AgNaCdSiS4 (I-4)

This crystal was built from AgCuCdSiS4 (I-4) by replacing Cu by Na.

Method
We optimised the atoms and lattice with plane-wave r2SCAN in our DFT code, keeping the symmetry. For comparison we relaxed it with the hybrid HSE06 (our DFT code) and PBEsol (our DFT code).

Computing times, on virtual CPUs of a shared AMD EPYC server
Method | k-points | One run
r2SCAN (our DFT code) | 6×6×6 | 67 s on 1 CPU
PBEsol (our DFT code) | 6×6×6 | 45 s on 1 CPU
mBJ (VASP) | 6×6×6 | not given
HSE06 (our DFT code) | 3×3×3 | 58 s on 1 CPU
Hartree-Fock (our DFT code) | 3×3×3 | 1.8 min on 1 CPU
One run is the wall time to compute the 8-atom cell from scratch, at fixed geometry with those k-points, plus any analysis of its bands, orbitals and charges, which differs between methods. Semilocal runs correct the energies, forces and stresses of HSE06 (our DFT code) and Hartree-Fock (our DFT code) for a coarse k-mesh, and a single run's time leaves them out.

The formation energy's elemental references include the S8 molecule. The HSE06 k-mesh is coarse, which can put its gap about 0.05 eV off.

Structure
data_AgNaCdSiS4
_symmetry_space_group_name_H-M 'I-4'
_symmetry_Int_Tables_number 82
_cell_length_a 5.516
_cell_length_b 5.516
_cell_length_c 12.17
_cell_angle_alpha 90
_cell_angle_beta 90
_cell_angle_gamma 90
loop_
_atom_site_label
_atom_site_fract_x
_atom_site_fract_y
_atom_site_fract_z
Si1 0 0.5 0.25
S1 0.2253 0.2918 0.3573
Na1 0 0 0.5
Ag1 0 0 0
Cd1 0.5 0 0.25

Stability
At 0 K, r2SCAN finds no imaginary vibration at the zone centre.

Properties
Property | Method and value
Band gap (eV) | r2SCAN gives 1.92, HSE06 gives 2.57, PBEsol gives 1.44
Formation energy (eV/atom) | r2SCAN gives −0.819, HSE06 gives −0.783, PBEsol gives −0.675
Volume per atom (Å³) | r2SCAN gives 23.14, HSE06 gives 23.33, PBEsol gives 22.59
Mean static permittivity | r2SCAN gives 7.8, PBEsol gives 8.4
Bulk modulus (GPa) | HSE06 gives 49, PBEsol gives 53
Harmonic-mean electron mass (m_e) | r2SCAN gives 0.262, HSE06 gives 0.261, PBEsol gives 0.237

In r2SCAN the gap is indirect; the valence edge is mainly S p. Hartree-Fock typically makes a semiconductor's gap 5.9 eV too wide. Hartree-Fock in our DFT code disagrees on the band gap, giving 8.77 eV. AK13 in the program VASP disagrees on the harmonic-mean electron mass, giving 0.435 m_e.